Cubic Mn2GaO4 from first principles

The starting structure is that of Fe2AlO4 (Fd-3m), with Fe replaced by Mn, and Al replaced by Ga.

VASP relaxed the atoms and the lattice in PBE+U, with PBE PAW potentials (O, Mn_pv, Ga_d), a 520 eV cutoff, Gaussian smearing of 0.05 eV, U = 3.9 eV on Mn d and 5×5×5 k-points along the computed cell's own vectors. r2SCAN was run once at that geometry, with no U, from the same starting spins. The spins are collinear and spin–orbit coupling is left out, so no moment has an orbital part. An atom's moment is the part within a sphere round it, so the atoms' moments needn't add up to the cell's. In a test, such moments on V to Ni lay typically 0.2 to 0.4 μB from measured ordered moments. In a test, a search of spin orders like the one below ended with antiparallel spins for three in four known antiferromagnets, and with parallel ones for seven in eight ferromagnets.

Computing times, on virtual CPUs of a shared server
Method | k-points | Work | Runs | Total CPU time
PBE+U (VASP) | 5×5×5 | 1 cell of 14 atoms, relaxed | 6 | 2 h
r2SCAN (VASP) | 5×5×5 | 1 cell of 14 atoms, fixed geometry | 1 | 7.9 min
A total includes any relaxation, mostly from another method's geometry, and further runs for band edges, spin states, other properties or references, whose cells and meshes can differ.

A machine-learned potential finds that the relaxed structure, once disturbed, distorts and gains about 20 meV per atom or more. In a metal, r2SCAN tends to overstate moments. The PBE+U formation energy is against the pure elements, each relaxed by the same method but with no U on Mn. It includes the fitted corrections of Wang et al. (2021) that the Materials Project uses: −0.687 eV for each O and −1.668 eV for each Mn. In a test on known compounds, such values lay typically 0.05 eV per atom from measured enthalpies, and over 0.18 in one case of ten. It doesn't show whether the crystal is stable against other compounds.

Net spin moment of the 14-atom cell: PBE+U gives 18.00 μB, r2SCAN gives 18.00 μB
Formation energy: PBE+U gives −2.063 eV/atom
Volume: PBE+U gives 11.44 Å³ per atom

In PBE+U the state given has parallel spins, and no gap or one of under 0.1 eV. Its spins started with sizes of 5 μB on Mn. The crystal was first relaxed from a start with parallel spins, and two other patterns of signs were then tried at that geometry. The first state is the one given. The nearest other had antiparallel spins that cancel, and lay 14 meV per atom of Mn above it. An order that wasn't tried may lie lower. The relaxation kept the symmetry of the atoms and their starting spins. Any distortions of under 0.02 Å were then averaged out.

The crystal is cubic, Fd-3m (No. 227, origin choice 1), with a = 8.621 Å. These and the sites are of the conventional cell, and the computed one has 14 atoms.

Element | Site | Position | Spin moment in PBE+U (μB) | Spin moment in r2SCAN (μB)
O | 32e | 0.1217, 0.1217, 0.3783 | −0.03 | 0.04
Mn | 16d | 0.1250, 0.1250, 0.6250 | 4.37 | 4.21
Ga | 8a | 0, 0, 0 | 0.07 | 0.08